Relaxed structures: In2GaN3

One point defect at a time was put into In2GaN3: N vacancy (site 1 of 6); In vacancy (site 3 of 4); Li interstitial. The perfect cell has 36 atoms. Its lattice was held, and the atoms relaxed.

A neutral N vacancy (site 1 of 6) in In2GaN3 (P3m1), 36-atom cell, relaxed in PBE (VASP):
{"group": "P31m", "cell": {"a": 5.995, "c": 16.943}, "sites": [["Ga", "1a", 0, 0, 0.5116], ["Ga", "2b", "1/3", "2/3", 0.5094], ["Ga", "3c", 0, 0.6664, 0.6602], ["In", "1a", 0, 0, 0.1671], ["In", "1a", 0, 0, 0.8209], ["In", "2b", "1/3", "2/3", 0.1732], ["In", "2b", "1/3", "2/3", 0.8212], ["In", "3c", 0, 0.6664, 0.9959], ["In", "3c", 0, 0.6877, 0.3462], ["N", "1a", 0, 0, 0.6271], ["N", "1a", 0, 0, 0.9501], ["N", "2b", "1/3", "2/3", 0.302], ["N", "2b", "1/3", "2/3", 0.6257], ["N", "2b", "1/3", "2/3", 0.9501], ["N", "3c", 0, 0.6649, 0.1261], ["N", "3c", 0, 0.6663, 0.7754], ["N", "3c", 0, 0.6682, 0.4762]]}

A neutral In vacancy (site 3 of 4) in In2GaN3 (P3m1), 36-atom cell, spin-polarized, relaxed in PBE (VASP):
{"group": "P31m", "cell": {"a": 5.995, "c": 16.943}, "sites": [["Ga", "1a", 0, 0, 0.6596], ["Ga", "2b", "1/3", "2/3", 0.6606], ["Ga", "3c", 0, 0.3338, 0.5106], ["In", "1a", 0, 0, 0.9952], ["In", "2b", "1/3", "2/3", 0.3489], ["In", "2b", "1/3", "2/3", 0.9956], ["In", "3c", 0, 0.3314, 0.1708], ["In", "3c", 0, 0.3329, 0.8208], ["N", "1a", 0, 0, 0.1233], ["N", "1a", 0, 0, 0.4893], ["N", "1a", 0, 0, 0.7751], ["N", "2b", "1/3", "2/3", 0.1237], ["N", "2b", "1/3", "2/3", 0.4777], ["N", "2b", "1/3", "2/3", 0.7757], ["N", "3c", 0, 0.3336, 0.9491], ["N", "3c", 0, 0.3351, 0.6274], ["N", "3c", 0, 0.3529, 0.2969]]}

A neutral Li interstitial in In2GaN3 (P3m1), 36-atom cell, relaxed in PBE (VASP):
{"group": "P31m", "cell": {"a": 5.995, "c": 16.943}, "sites": [["Ga", "3c", 0, 0.3514, 0.6617], ["Ga", "3c", 0, 0.6488, 0.5034], ["In", "3c", 0, 0.332, 0.3419], ["In", "3c", 0, 0.3336, 0.9955], ["In", "3c", 0, 0.6665, 0.1687], ["In", "3c", 0, 0.6687, 0.8221], ["Li", "1a", 0, 0, 0.5804], ["N", "3c", 0, 0.3258, 0.474], ["N", "3c", 0, 0.3333, 0.1233], ["N", "3c", 0, 0.3363, 0.7744], ["N", "3c", 0, 0.6657, 0.2977], ["N", "3c", 0, 0.6672, 0.9487], ["N", "3c", 0, 0.6757, 0.6224]]}
